Relaxed structures: In4GaSb5

Biaxial strain was applied to In4GaSb5 in the (001) plane. Positive strain is tensile. Indices refer to the conventional cell of the ordered crystal (Cm). On the cubic axes of the simpler crystal in which Ga and In aren't told apart, (001) is of the type {311}. The atoms and the rest of the lattice relaxed, so that the only stress is the imposed one.

In4GaSb5 (Cm), -2.4% biaxial strain in the (001) plane, relaxed in PBE (VASP):
{"group": "Cm", "cell": {"a": 14.986, "b": 4.535, "c": 11.382, "beta": 117.93}, "sites": [["Ga", "2a", 0.2991, 0.5, 0.2005], ["In", "2a", 0.0019, 0, 0.0027], ["In", "2a", 0.0963, 0.5, 0.3981], ["In", "2a", 0.2022, 0, 0.8091], ["In", "2a", 0.3975, 0, 0.5927], ["Sb", "2a", 0.103, 0.5, 0.6528], ["Sb", "2a", 0.2091, 0, 0.0649], ["Sb", "2a", 0.2974, 0.5, 0.4359], ["Sb", "2a", 0.4026, 0, 0.8466], ["Sb", "2a", 0.4909, 0.5, 0.2467]]}

In4GaSb5 (Cm), -1.2% biaxial strain in the (001) plane, relaxed in PBE (VASP):
{"group": "Cm", "cell": {"a": 15.17, "b": 4.591, "c": 11.358, "beta": 118.77}, "sites": [["Ga", "2a", 0.2993, 0.5, 0.2005], ["In", "2a", 0.0023, 0, 0.0025], ["In", "2a", 0.0965, 0.5, 0.3974], ["In", "2a", 0.2025, 0, 0.8085], ["In", "2a", 0.3978, 0, 0.5926], ["Sb", "2a", 0.1027, 0.5, 0.653], ["Sb", "2a", 0.2089, 0, 0.0651], ["Sb", "2a", 0.2972, 0.5, 0.4365], ["Sb", "2a", 0.4022, 0, 0.8472], ["Sb", "2a", 0.4906, 0.5, 0.2469]]}

In4GaSb5 (Cm), +1.2% biaxial strain in the (001) plane, relaxed in PBE (VASP):
{"group": "Cm", "cell": {"a": 15.538, "b": 4.702, "c": 11.322, "beta": 120.49}, "sites": [["Ga", "2a", 0.2997, 0.5, 0.2002], ["In", "2a", 0.0029, 0, 0.0021], ["In", "2a", 0.0967, 0.5, 0.3962], ["In", "2a", 0.2031, 0, 0.8072], ["In", "2a", 0.3984, 0, 0.5923], ["Sb", "2a", 0.1021, 0.5, 0.6535], ["Sb", "2a", 0.2085, 0, 0.0654], ["Sb", "2a", 0.2967, 0.5, 0.4375], ["Sb", "2a", 0.4017, 0, 0.8483], ["Sb", "2a", 0.4902, 0.5, 0.2474]]}

In4GaSb5 (Cm), +2.4% biaxial strain in the (001) plane, relaxed in PBE (VASP):
{"group": "Cm", "cell": {"a": 15.723, "b": 4.758, "c": 11.314, "beta": 121.36}, "sites": [["Ga", "2a", 0.2999, 0.5, 0.2001], ["In", "2a", 0.0031, 0, 0.0018], ["In", "2a", 0.0968, 0.5, 0.3957], ["In", "2a", 0.2033, 0, 0.8067], ["In", "2a", 0.3986, 0, 0.5922], ["Sb", "2a", 0.1019, 0.5, 0.6537], ["Sb", "2a", 0.2083, 0, 0.0655], ["Sb", "2a", 0.2966, 0.5, 0.4379], ["Sb", "2a", 0.4015, 0, 0.8488], ["Sb", "2a", 0.49, 0.5, 0.2476]]}

In4GaSb5 (Cm), +2.4% biaxial strain in the (001) plane, other dimensions held, relaxed in PBE (VASP):
{"group": "Cm", "cell": {"a": 15.722, "b": 4.758, "c": 11.405, "beta": 120.21}, "sites": [["Ga", "2a", 0.2999, 0.5, 0.2004], ["In", "2a", 0.0028, 0, 0.0017], ["In", "2a", 0.0966, 0.5, 0.3959], ["In", "2a", 0.2029, 0, 0.8065], ["In", "2a", 0.3985, 0, 0.5923], ["Sb", "2a", 0.1019, 0.5, 0.6535], ["Sb", "2a", 0.2083, 0, 0.0652], ["Sb", "2a", 0.2969, 0.5, 0.4381], ["Sb", "2a", 0.4017, 0, 0.8487], ["Sb", "2a", 0.4904, 0.5, 0.2477]]}
